Relaxed structures: Ta13Cr3

One point defect at a time was put into Ta13Cr3: Cr vacancy (14-fold site); Ta vacancy (site 3 of 7). The perfect cell has 32 atoms. Its lattice was held, and the atoms relaxed.

Ta13Cr3 (Amm2), relaxed in r2SCAN:
{"group": "Amm2", "cell": {"a": 6.455, "b": 9.023, "c": 9.264}, "sites": [["Cr", "2b", 0.5, 0, 0.5063], ["Cr", "4c", 0.2526, 0, 0.7541], ["Ta", "2a", 0, 0, 0.5146], ["Ta", "2a", 0, 0, 0.9997], ["Ta", "2b", 0.5, 0, 0.9971], ["Ta", "4c", 0.2557, 0, 0.2586], ["Ta", "4d", 0, 0.2359, 0.7564], ["Ta", "4e", 0.5, 0.2334, 0.7534], ["Ta", "8f", 0.2566, 0.2415, 0.5047]]}

Ta13Cr3 (Amm2), relaxed in PBEsol:
{"group": "Amm2", "cell": {"a": 6.41, "b": 8.972, "c": 9.188}, "sites": [["Cr", "2b", 0.5, 0, 0.5066], ["Cr", "4c", 0.2526, 0, 0.7539], ["Ta", "2a", 0, 0, 0.5138], ["Ta", "2a", 0, 0, 0.9998], ["Ta", "2b", 0.5, 0, 0.9975], ["Ta", "4c", 0.2552, 0, 0.2584], ["Ta", "4d", 0, 0.2375, 0.7562], ["Ta", "4e", 0.5, 0.2349, 0.7534], ["Ta", "8f", 0.2557, 0.2426, 0.5049]]}

A neutral Cr vacancy (14-fold site) in Ta13Cr3 (Amm2), 32-atom cell, relaxed in r2SCAN:
{"group": "Imm2", "cell": {"a": 9.023, "b": 12.91, "c": 9.264}, "sites": [["Cr", "2a", 0, 0, 0.5008], ["Cr", "4d", 0, 0.1246, 0.2452], ["Cr", "4d", 0, 0.369, 0.2326], ["Ta", "2a", 0, 0, 0.0077], ["Ta", "2b", 0, 0.5, 0.9977], ["Ta", "4c", 0.2257, 0, 0.2542], ["Ta", "4c", 0.2315, 0.5, 0.244], ["Ta", "4d", 0, 0.1222, 0.7473], ["Ta", "4d", 0, 0.2442, 0.4855], ["Ta", "4d", 0, 0.2481, 0.9987], ["Ta", "4d", 0, 0.3817, 0.7343], ["Ta", "8e", 0.232, 0.3817, 0.4964], ["Ta", "8e", 0.2367, 0.248, 0.244], ["Ta", "8e", 0.2452, 0.1237, 0.4982]]}

A neutral Cr vacancy (14-fold site) in Ta13Cr3 (Amm2), 32-atom cell, relaxed in PBEsol:
{"group": "Imm2", "cell": {"a": 8.972, "b": 12.821, "c": 9.188}, "sites": [["Cr", "2b", 0, 0.5, 0.4992], ["Cr", "4d", 0, 0.1308, 0.7661], ["Cr", "4d", 0, 0.3752, 0.7548], ["Ta", "2a", 0, 0, 0.0024], ["Ta", "2b", 0, 0.5, 0.9934], ["Ta", "4c", 0.2272, 0.5, 0.7462], ["Ta", "4c", 0.2335, 0, 0.7562], ["Ta", "4d", 0, 0.1185, 0.2655], ["Ta", "4d", 0, 0.2517, 0.0011], ["Ta", "4d", 0, 0.2557, 0.5138], ["Ta", "4d", 0, 0.377, 0.2521], ["Ta", "8e", 0.2332, 0.1186, 0.5041], ["Ta", "8e", 0.2382, 0.2518, 0.7559], ["Ta", "8e", 0.2462, 0.3758, 0.5024]]}

A neutral Ta vacancy (site 3 of 7) in Ta13Cr3 (Amm2), 32-atom cell, relaxed in r2SCAN:
{"group": "Imm2", "cell": {"a": 9.023, "b": 12.91, "c": 9.264}, "sites": [["Cr", "2a", 0, 0, 0.4903], ["Cr", "2b", 0, 0.5, 0.4971], ["Cr", "4d", 0, 0.1231, 0.2482], ["Cr", "4d", 0, 0.3723, 0.2515], ["Ta", "2a", 0, 0, 0.9966], ["Ta", "4c", 0.2273, 0, 0.2402], ["Ta", "4c", 0.2287, 0.5, 0.2476], ["Ta", "4d", 0, 0.1212, 0.732], ["Ta", "4d", 0, 0.2414, 0.9995], ["Ta", "4d", 0, 0.2458, 0.4888], ["Ta", "4d", 0, 0.3821, 0.7529], ["Ta", "8e", 0.2363, 0.2484, 0.244], ["Ta", "8e", 0.2374, 0.3764, 0.4937], ["Ta", "8e", 0.2388, 0.3833, 0.9947]]}

A neutral Ta vacancy (site 3 of 7) in Ta13Cr3 (Amm2), 32-atom cell, relaxed in PBEsol:
{"group": "Imm2", "cell": {"a": 8.972, "b": 12.821, "c": 9.188}, "sites": [["Cr", "2a", 0, 0, 0.5033], ["Cr", "2b", 0, 0.5, 0.5099], ["Cr", "4d", 0, 0.1277, 0.7478], ["Cr", "4d", 0, 0.3767, 0.7521], ["Ta", "2b", 0, 0.5, 0.004], ["Ta", "4c", 0.229, 0.5, 0.7595], ["Ta", "4c", 0.2305, 0, 0.7525], ["Ta", "4d", 0, 0.1178, 0.2478], ["Ta", "4d", 0, 0.2535, 0.5115], ["Ta", "4d", 0, 0.2573, 0.0003], ["Ta", "4d", 0, 0.378, 0.2675], ["Ta", "8e", 0.2382, 0.2511, 0.7559], ["Ta", "8e", 0.2392, 0.1241, 0.5062], ["Ta", "8e", 0.2401, 0.1171, 0.0054]]}
